Computed properties of Li2PdH6 (Fm-3m)

Li2PdH6 was derived from Na2PdH6 (Fm-3m) by replacing Na by Li.

The geometry is from r2SCAN (our DFT code, 500 eV cutoff) under symmetry constraints. Single-point runs followed with the hybrid HSE06 (Quantum ESPRESSO) and RPA@r2SCAN (VASP). Values from PBEsol (VASP) follow a separate relaxation.

Computing times, on virtual CPUs of a shared AMD EPYC server
Method | k-points | One run
r2SCAN (our DFT code) | 6×6×6 | 11 s on 1 CPU
PBEsol (VASP) | 6×6×6 | not given
r2SCAN+SOC (VASP) | 6×6×6 | not given
MS1 (VASP) | 6×6×6 | not given
sX-LDA (VASP) | 3×3×3 | not given
HSE06 (Quantum ESPRESSO) | 3×3×3 | not given
RPA@r2SCAN (VASP) | n/a | not given
HSE06+BSE (VASP) | 6×6×6 | not given
One run is the wall time to compute the 9-atom cell from scratch, at fixed geometry with those k-points, plus any analysis of its bands, orbitals and charges, which differs between methods. The time of a method with +BSE in its name includes its semilocal bands and screening, but not the run whose gap it borrows. The RPA's time for a cell covers about twenty starts of its program, on the primitive cell and several k-meshes, which count as one run.

The HSE06 k-mesh misses a band edge, which was reached by a step of 0.79 eV along the r2SCAN bands. The RPA's numerical error is about 5 meV per atom in a crystal with a clear gap and 15 in one without, or at times three times that, so it doesn't resolve smaller differences.

data_Li2PdH6
_symmetry_space_group_name_H-M 'Fm-3m'
_symmetry_Int_Tables_number 225
_cell_length_a 6.671
_cell_length_b 6.671
_cell_length_c 6.671
_cell_angle_alpha 90
_cell_angle_beta 90
_cell_angle_gamma 90
loop_
_atom_site_label
_atom_site_fract_x
_atom_site_fract_y
_atom_site_fract_z
H1 0 0 0.2423
Li1 0.25 0.25 0.25
Pd1 0 0 0

Band gap (eV): r2SCAN gives 2.51, HSE06 gives 3.05, PBEsol gives 1.78
Formation energy (eV/atom): r2SCAN gives −0.233, PBEsol gives −0.270, RPA@r2SCAN gives −0.164
Volume per atom (Å³): r2SCAN gives 8.25, PBEsol gives 7.82
Mean static permittivity: r2SCAN gives 12.2, PBEsol gives 10.7
Bulk modulus (GPa): PBEsol gives 33
Harmonic-mean electron mass (m_e): r2SCAN gives 0.377, PBEsol gives 0.355

In r2SCAN the gap is indirect; the valence edge is mainly H s; the conduction edge is mainly H s and Pd d. Excitons were added by the Bethe-Salpeter equation (HSE06+BSE, in VASP), on r2SCAN bands moved rigidly to the gap of HSE06. In tests, such excitons' binding energies lay 10 to 90% above those of published calculations. The ions are held still. In a polar crystal their screening weakens the real binding, at times severalfold if it is well under 1 eV. The equation's k-mesh and limited bands can put its refractive index 5% off, or 10% near the absorption edge. HSE06's gap is often 1 to 3 eV too narrow in a wide-gap crystal, and about 1 eV in a thin film, which puts the excitons too low by as much, and an index up to 15% too high. In HSE06+BSE, the lowest direct exciton's binding energy is 0.71 eV and the mean refractive index at 589 nm is 2.42. The binding energy counts from the smallest direct gap, and that exciton is dark or weak.

At 0 K, r2SCAN finds no imaginary vibration at the zone centre, though the machine-learned potential PET-OMAD-S finds it unstable, with imaginary vibration at the zone centre (down to 386i cm⁻¹).